Sn2Cr3S8 (C2/m)

Sn2Cr3S8 was derived from Sn2Cr3Se8 (C2/m) by replacing Se by S.

Structure relaxed by PBEsol in the program GPAW. Also run on that structure: r2SCAN (VASP). Relaxed separately: the machine-learned potential MACE-MPA-0.

Computing times, on virtual CPUs of a shared Intel Xeon server
Method | k-points | One run
PBEsol (GPAW) | 5×5×6 | 5 min on 8 CPUs
r2SCAN (VASP) | 5×5×6 | not given
HSE06 (VASP) | 3×3×3 | not given
MACE-MPA-0 | n/a | under 1 s on 1 CPU
PBEsol+DMFT (w2dynamics) | 6×6×6 | not given
One run is the wall time to compute the 13-atom cell from scratch, at fixed geometry with those k-points, plus any analysis of its bands, orbitals and charges, which differs between methods. DMFT's k-points and times are for primitive cells, which can have fewer atoms, and one run covers its bands and all the iterations of its loop.

The formation energy's elemental references include the S8 molecule. The density of states is a broadened average over interpolated bands, and can be 20% or more from the value at the Fermi level itself. The spins were started parallel, and another order may lie lower.

The crystal is monoclinic (C2/m). Its primitive cell in extended XYZ format, in Å:
13
Lattice="6.3996 -3.5621 -0.0049 6.3996 3.5621 -0.0049 -1.9529 0 5.6659" pbc="T T T"
Cr 0 0 0
Cr 5.423 -1.758 2.828
Cr 5.423 1.758 2.828
S -0.123 0 4.159
S 10.969 0 1.497
S 4.418 0 1.59
S 6.429 0 4.067
S 7.298 -1.876 1.412
S 3.549 1.876 4.244
S 3.549 -1.876 4.244
S 7.298 1.876 1.412
Sn 2.227 0 2.854
Sn 8.62 0 2.802

Property | Method and value
Formation energy (eV/atom) | PBEsol gives −0.580, MACE-MPA-0 gives −0.536
Spin moment per atom (μB) | PBEsol gives 0.62, r2SCAN gives 0.63
Volume per atom (Å³) | PBEsol gives 19.87, MACE-MPA-0 gives 20.98
Bulk modulus (GPa) | MACE-MPA-0 gives 55
Density of states within 0.4 eV of E_F (states/eV per atom) | PBEsol gives 0.32, r2SCAN gives 0.21

It has no band gap in PBEsol, and the states at the Fermi level are mainly Cr d and S p. Dynamical mean-field theory (PBEsol+DMFT in w2dynamics; U = 4.5 eV and J = 0.7 eV on Cr d; a static U of 3 eV on S p) describes the paramagnet at 600 K. Such results depend on U and J, and some true Mott insulators stay metals. The paramagnet is a bad metal, in which d electrons of Cr scatter too strongly to form quasiparticles, so it has no mass enhancement. It has unscreened d moments of up to 3.1 μB.

At 0 K, MACE-MPA-0 finds no imaginary vibration in a supercell of 26 atoms.